Computed properties of Hf3NbS8 (R-3m)

Hf3NbS8 was built from Hf3VTe8 (C2/m) by replacing Te by S, then replacing V by Nb.

VASP relaxed the cell in rev-vdW-DF2, with PBE PAW potentials (S, Nb_sv, Hf_pv), a 500 eV cutoff, Gaussian smearing of 0.1 eV. That geometry also served for the hybrid HSE06+D3(BJ) (VASP). A copy was also relaxed with r2SCAN+D3(BJ) (GPAW).

Computing times, on virtual CPUs of a shared Intel Xeon server
Method | k-points | One run
rev-vdW-DF2 (VASP) | 5×5×5 | not given
r2SCAN+D3(BJ) (GPAW) | 5×5×5 | 15 min on 8 CPUs
r2SCAN+SOC (VASP) | 5×5×5 | not given
TASK (VASP) | 5×5×5 | not given
HSE06+D3(BJ) (VASP) | 6×6×6 | not given
PBEsol+DMFT (w2dynamics) | 6×6×6 | not given
One run is the wall time to compute the 12-atom cell from scratch, at fixed geometry with those k-points, plus any analysis of its bands, orbitals and charges, which differs between methods. HSE06+D3(BJ) (VASP) takes its exact exchange from every second k-point along each axis. DMFT's k-points and times are for primitive cells, which can have fewer atoms, and one run covers its bands and all the iterations of its loop.

The formation energy's elemental references include the S8 molecule. HSE06+D3(BJ) tends to make a metal's bands too wide and its moments too large, so a GGA is often nearer to measurement. The density of states is a broadened average over interpolated bands, and can be 20% or more from the value at the Fermi level itself.

The crystal is trigonal (R-3m). Its primitive cell in POSCAR format:
Hf3NbS8
1.0
6.1443 -3.5475 0.0456
6.1443 3.5475 0.0456
-4.1404 0 5.9316
Nb S Hf
1 8 3
Direct
0.5 0.5 0
0.2497 0.2497 0.249
0.7503 0.7503 0.751
0.2539 0.2539 0.7524
0.7461 0.7461 0.2476
0.7445 0.2539 0.7524
0.2555 0.7461 0.2476
0.7461 0.2555 0.2476
0.2539 0.7445 0.7524
0 0 0
0 0.5 0
0.5 0 0

Property | Method and value
Formation energy (eV/atom) | rev-vdW-DF2 gives −1.553, r2SCAN+D3(BJ) gives −1.699
Volume per atom (Å³) | rev-vdW-DF2 gives 21.66, r2SCAN+D3(BJ) gives 21.93
Density of states within 0.4 eV of E_F (states/eV per atom) | rev-vdW-DF2 gives 0.31, HSE06+D3(BJ) gives 0.23, r2SCAN+D3(BJ) gives 0.32

It has no band gap in rev-vdW-DF2, and the states at the Fermi level are mainly Nb d, Hf d and S p. It has none in HSE06+D3(BJ) either. Dynamical mean-field theory (PBEsol+DMFT in w2dynamics; U = 3 eV and J = 0.48 eV on Nb d; a static U of 3 eV on S p) describes the paramagnet at 600 K. Such results depend on U and J, and some true Mott insulators stay metals. The paramagnet is a Fermi liquid. It has a mass enhancement of 1.1 and no large unscreened d moment.